Tetragonal CaGa3Al4 from first principles

CaGa3Al4 was built from SrGa3Al4 (P4/mmm) by replacing Sr by Ca.

The DFT code relaxed the cell in r2SCAN, with the DFT code's soft PAW datasets, plane waves to 500 eV, Gaussian smearing of 0.1 eV. A copy was also relaxed with the hybrid HSE06 and PBEsol.

Computing times, on virtual CPUs of a shared AMD EPYC server
Method | k-points | One run
r2SCAN | 8×8×4 | 38 s on 1 CPU
PBEsol | 8×8×4 | 18 s on 1 CPU
r2SCAN+D4 | 8×8×4 | 22 s on 1 CPU
HSE06 | 7×7×3 | 46 s on 2 CPUs
HSE12 | 7×7×3 | 45 s on 2 CPUs
One run is the wall time to compute the 8-atom cell from scratch, at fixed geometry with those k-points, plus any analysis of its bands, orbitals and charges, which differs between methods.

The resistivity is only the part that phonons cause in a perfect, ordered crystal, by the Boltzmann equation with harmonic phonons and no thermal expansion. In tests, half of 74 compounds measured 1.1 to 2 times r2SCAN's value, or 1.2 to 2.1 times PBEsol's, in part from their defects. A quarter measured more, carbides often several times as much, and a few about a third less than was computed. The mean over directions is the inverse of the mean conductivity, and is near a polycrystal's value. HSE06 tends to make a metal's bands too wide and its moments too large, so a GGA is often nearer to measurement. The density of states is a broadened average over interpolated bands, and can be 20% or more from the value at the Fermi level itself.

The crystal is tetragonal, P4/mmm (No. 123), with a = 4.428 Å, c = 7.944 Å. Its sites are Al 4i (0, 1/2, 0.325); Ga 1b (0, 0, 1/2), 2h (1/2, 1/2, 0.156); Ca 1a (0, 0, 0).

Property | r2SCAN | HSE06 | PBEsol
Formation energy (eV/atom) | −0.201 | −0.174 | −0.171
Volume per atom (Å³) | 19.47 | 19.83 | 19.32
Resistivity from phonons at 300 K (mean over directions), in μΩ cm | 19.4 | n/a | 22.0
Bulk modulus (GPa) | n/a | 62 | 64
Density of states at E_F (states/eV per atom) | 0.25 | 0.25 | 0.31
Shear modulus (GPa) | n/a | n/a | 26

It has no band gap in r2SCAN, and the states at the Fermi level are mainly Al p and Ga p. It has none in HSE06 or HSE12 either.

At 0 K, r2SCAN finds no imaginary vibration in a supercell of 144 atoms, though the machine-learned potential PET-OMat-S finds it unstable, with imaginary vibration in a supercell of 32 atoms (down to 92i cm⁻¹).